ZnZrO3 (R-3)

This crystal was derived from ZnTiO3 (R-3) by replacing Ti by Zr.

How was it computed?
Structure relaxed by r2SCAN in our DFT code. Also run on that structure: the hybrid HSE06 (VASP). Relaxed separately: PBEsol (our DFT code).

Computing times, on virtual CPUs of a shared AMD EPYC server
Method | k-points | One run
r2SCAN (our DFT code) | 6×6×6 | 24 s on 1 CPU
PBEsol (our DFT code) | 6×6×6 | 17 s on 1 CPU
r2SCAN+rVV10 (our DFT code) | 6×6×6 | 21 s on 1 CPU
TASK (VASP) | 6×6×6 | not given
PBE0 (VASP) | 3×3×3 | not given
HSE06 (VASP) | 3×3×3 | not given
One run is the wall time to compute the 10-atom cell from scratch, at fixed geometry with those k-points, plus any analysis of its bands, orbitals and charges, which differs between methods.

Where are the atoms?
The crystal is trigonal (R-3). Its primitive cell in JSON:
{"lattice_angstrom": [[2.6821, 1.5485, 4.6777], [-2.6821, 1.5485, 4.6777], [0.0, -3.097, 4.6777]], "species": ["O", "O", "O", "O", "O", "O", "Zr", "Zr", "Zn", "Zn"], "fractional": [[0.4478, 0.7449, 0.052], [0.5522, 0.2551, 0.948], [0.7449, 0.052, 0.4478], [0.2551, 0.948, 0.5522], [0.052, 0.4478, 0.7449], [0.948, 0.5522, 0.2551], [0.6432, 0.6432, 0.6432], [0.3568, 0.3568, 0.3568], [0.8613, 0.8613, 0.8613], [0.1387, 0.1387, 0.1387]]}

What does the calculation predict?
Band gap (eV): r2SCAN gives 4.49, HSE06 gives 5.67, PBEsol gives 3.95
Formation energy (eV/atom): r2SCAN gives −2.776, PBEsol gives −2.572
Volume per atom (Å³): r2SCAN gives 11.66, PBEsol gives 11.53
Mean static permittivity: r2SCAN gives 21.7, PBEsol gives 22.8
Bulk modulus (GPa): PBEsol gives 166

In r2SCAN the gap is nearly direct; the valence edge is mainly O p; the conduction edge is mainly Zr d.

What is known of its stability?
At 0 K, r2SCAN finds no imaginary vibration at the zone centre.